Crystal record: RbAlO2 (Pna21)

The starting structure is that of NaFeO2 (Pna2_1), with Na replaced by Rb and Fe replaced by Al.

Method
The geometry is from PBE (VASP, 520 eV cutoff) under symmetry constraints. Single-point runs followed with the hybrid HSE06@PBE (GPAW) and r2SCAN (VASP). Values from the machine-learned potential SevenNet-0 follow a separate relaxation.

Structure
The crystal is orthorhombic (Pna21). Its primitive cell in extended XYZ format, in Å:
16
Lattice="5.689 0 0 0 7.9573 0 0 0 5.7037" pbc="T T T"
O 3.904 1.711 0.19
O 2.865 4.223 1.28
O 5.669 0.244 4.132
O 4.629 5.689 3.042
O 2.824 3.734 4.132
O 1.785 6.247 3.042
O 1.06 2.268 0.19
O 0.02 7.713 1.28
Al 3.012 4.976 2.88
Al 0.167 6.96 2.88
Al 2.677 2.981 0.029
Al 5.522 0.997 0.029
Rb 5.479 4.96 0.068
Rb 2.635 6.976 0.068
Rb 3.054 0.981 2.92
Rb 0.21 2.998 2.92

Rb has 5 O at 2.95 to 3.18 Å; Al has 4 O at 1.77 to 1.78 Å.

Stability
At 0 K, PBE finds no imaginary vibration at the zone centre.

Properties
Property | Method and value
Band gap (eV) | PBE gives 3.74, HSE06@PBE gives 5.37, r2SCAN gives 4.44
Formation energy (eV/atom) | PBE gives −2.544, SevenNet-0 gives −2.571
Volume per atom (Å³) | PBE gives 16.14, SevenNet-0 gives 16.16
Mean static permittivity | PBE gives 9.2
Bulk modulus (GPa) | PBE gives 62, SevenNet-0 gives 58
Harmonic-mean electron mass (m_e) | PBE gives 0.386, r2SCAN gives 0.393

In PBE the gap is direct; the valence edge is mainly O p; the conduction edge is mainly O s and Rb s.

Computing times, on virtual CPUs of a shared server
Method | k-points | One run
PBE (VASP) | 4×3×4 | not given
r2SCAN (VASP) | 4×3×4 | not given
HSE06@PBE (GPAW) | 3×2×3 | 4.4 min on 4 CPUs
SevenNet-0 | n/a | under 1 s on 1 CPU
One run is the wall time to compute the 16-atom cell from scratch, at fixed geometry with those k-points, plus any analysis of its bands, orbitals and charges, which differs between methods.